Relaxed structures: Sr2CuGaO3S

Shear strain was applied to Sr2CuGaO3S between [001] and [110]. The strain is the decrease of the right angle between them, in hundredths of a radian. Only the atoms relaxed in the strained cells.

Sr2CuGaO3S (P4/nmm), relaxed in HSE06 (VASP):
{"group": "P4/nmm", "origin": 2, "cell": {"a": 3.867, "c": 15.787}, "sites": [["Cu", "2a", 0.25, 0.75, 0], ["Ga", "2c", 0.25, 0.25, 0.3121], ["O", "2c", 0.25, 0.25, 0.4309], ["O", "4f", 0.25, 0.75, 0.2886], ["S", "2c", 0.25, 0.25, 0.0912], ["Sr", "2c", 0.25, 0.25, 0.5865], ["Sr", "2c", 0.25, 0.25, 0.8151]]}

Sr2CuGaO3S (P4/nmm), relaxed in PBEsol (VASP):
{"group": "P4/nmm", "origin": 2, "cell": {"a": 3.851, "c": 15.556}, "sites": [["Cu", "2a", 0.25, 0.75, 0], ["Ga", "2c", 0.25, 0.25, 0.3098], ["O", "2c", 0.25, 0.25, 0.4309], ["O", "4f", 0.25, 0.75, 0.2861], ["S", "2c", 0.25, 0.25, 0.0893], ["Sr", "2c", 0.25, 0.25, 0.5874], ["Sr", "2c", 0.25, 0.25, 0.8181]]}

Sr2CuGaO3S (P4/nmm), relaxed in r2SCAN (VASP):
{"group": "P4/nmm", "origin": 2, "cell": {"a": 3.866, "c": 15.765}, "sites": [["Cu", "2a", 0.25, 0.75, 0], ["Ga", "2c", 0.25, 0.25, 0.3113], ["O", "2c", 0.25, 0.25, 0.4308], ["O", "4f", 0.25, 0.75, 0.288], ["S", "2c", 0.25, 0.25, 0.0898], ["Sr", "2c", 0.25, 0.25, 0.5867], ["Sr", "2c", 0.25, 0.25, 0.8162]]}

Sr2CuGaO3S (P4/nmm), +1.8% shear strain between [001] and [110], relaxed in HSE06 (VASP):
{"group": "C2/m", "cell": {"a": 5.469, "b": 5.469, "c": 15.788, "beta": 91.03}, "sites": [["Cu", "4g", 0, 0.2477, 0], ["Ga", "4i", 0.2484, 0.5, 0.3122], ["O", "4i", 0.2482, 0, 0.5691], ["O", "8j", 0.0015, 0.2494, 0.7113], ["S", "4i", 0.2492, 0.5, 0.0912], ["Sr", "4i", 0.2466, 0, 0.1849], ["Sr", "4i", 0.2496, 0.5, 0.5864]]}

Sr2CuGaO3S (P4/nmm), +1.8% shear strain between [001] and [110], relaxed in PBEsol (VASP):
{"group": "C2/m", "cell": {"a": 5.447, "b": 5.447, "c": 15.556, "beta": 91.03}, "sites": [["Cu", "4g", 0, 0.247, 0], ["Ga", "4i", 0.2489, 0.5, 0.3099], ["O", "4i", 0.2478, 0, 0.5691], ["O", "8j", 0.0009, 0.2492, 0.7139], ["S", "4i", 0.2491, 0.5, 0.0893], ["Sr", "4i", 0.2473, 0, 0.1819], ["Sr", "4i", 0.2492, 0.5, 0.5874]]}

Sr2CuGaO3S (P4/nmm), +1.8% shear strain between [001] and [110], relaxed in r2SCAN (VASP):
{"group": "C2/m", "cell": {"a": 5.467, "b": 5.467, "c": 15.766, "beta": 91.03}, "sites": [["Cu", "4g", 0, 0.2449, 0], ["Ga", "4i", 0.2476, 0.5, 0.3114], ["O", "4i", 0.2486, 0, 0.5692], ["O", "8j", 0.0023, 0.2493, 0.7119], ["S", "4i", 0.2476, 0.5, 0.0897], ["Sr", "4i", 0.2458, 0, 0.1838], ["Sr", "4i", 0.2499, 0.5, 0.5867]]}

Sr2CuGaO3S (P4/nmm), +3.6% shear strain between [001] and [110], relaxed in HSE06 (VASP):
{"group": "C2/m", "cell": {"a": 5.47, "b": 5.469, "c": 15.79, "beta": 92.06}, "sites": [["Cu", "4g", 0, 0.246, 0], ["Ga", "4i", 0.2471, 0.5, 0.3122], ["O", "4i", 0.2462, 0, 0.5691], ["O", "8j", 0.0027, 0.2487, 0.7113], ["S", "4i", 0.2491, 0.5, 0.0912], ["Sr", "4i", 0.2436, 0, 0.185], ["Sr", "4i", 0.2489, 0.5, 0.5864]]}

Sr2CuGaO3S (P4/nmm), +3.6% shear strain between [001] and [110], relaxed in PBEsol (VASP):
{"group": "C2/m", "cell": {"a": 5.448, "b": 5.447, "c": 15.558, "beta": 92.06}, "sites": [["Cu", "4g", 0, 0.2445, 0], ["Ga", "4i", 0.2479, 0.5, 0.3099], ["O", "4i", 0.2457, 0, 0.5691], ["O", "8j", 0.0017, 0.2484, 0.7138], ["S", "4i", 0.2484, 0.5, 0.0892], ["Sr", "4i", 0.2447, 0, 0.182], ["Sr", "4i", 0.2484, 0.5, 0.5873]]}

Sr2CuGaO3S (P4/nmm), +3.6% shear strain between [001] and [110], relaxed in r2SCAN (VASP):
{"group": "C2/m", "cell": {"a": 5.468, "b": 5.467, "c": 15.768, "beta": 92.06}, "sites": [["Cu", "4g", 0, 0.2427, 0], ["Ga", "4i", 0.2463, 0.5, 0.3115], ["O", "4i", 0.2467, 0, 0.5691], ["O", "8j", 0.0036, 0.2486, 0.7119], ["S", "4i", 0.2468, 0.5, 0.0897], ["Sr", "4i", 0.2427, 0, 0.1839], ["Sr", "4i", 0.2492, 0.5, 0.5867]]}

Sr2CuGaO3S (P4/nmm), +5.4% shear strain between [001] and [110], relaxed in HSE06 (VASP):
{"group": "C2/m", "cell": {"a": 5.471, "b": 5.469, "c": 15.793, "beta": 93.09}, "sites": [["Cu", "4g", 0, 0.2441, 0], ["Ga", "4i", 0.2457, 0.5, 0.3123], ["O", "4i", 0.2443, 0, 0.569], ["O", "8j", 0.004, 0.248, 0.7111], ["S", "4i", 0.2486, 0.5, 0.0911], ["Sr", "4i", 0.2406, 0, 0.1851], ["Sr", "4i", 0.2483, 0.5, 0.5863]]}

Sr2CuGaO3S (P4/nmm), +5.4% shear strain between [001] and [110], relaxed in PBEsol (VASP):
{"group": "C2/m", "cell": {"a": 5.449, "b": 5.447, "c": 15.561, "beta": 93.09}, "sites": [["Cu", "4g", 0, 0.2422, 0], ["Ga", "4i", 0.2471, 0.5, 0.31], ["O", "4i", 0.2435, 0, 0.569], ["O", "8j", 0.0024, 0.2476, 0.7137], ["S", "4i", 0.2479, 0.5, 0.0891], ["Sr", "4i", 0.2422, 0, 0.1821], ["Sr", "4i", 0.2474, 0.5, 0.5872]]}

Sr2CuGaO3S (P4/nmm), +5.4% shear strain between [001] and [110], relaxed in r2SCAN (VASP):
{"group": "C2/m", "cell": {"a": 5.469, "b": 5.467, "c": 15.771, "beta": 93.09}, "sites": [["Cu", "4g", 0, 0.2411, 0], ["Ga", "4i", 0.2457, 0.5, 0.3115], ["O", "4i", 0.2443, 0, 0.5691], ["O", "8j", 0.0042, 0.248, 0.7118], ["S", "4i", 0.2465, 0.5, 0.0896], ["Sr", "4i", 0.2402, 0, 0.184], ["Sr", "4i", 0.248, 0.5, 0.5866]]}
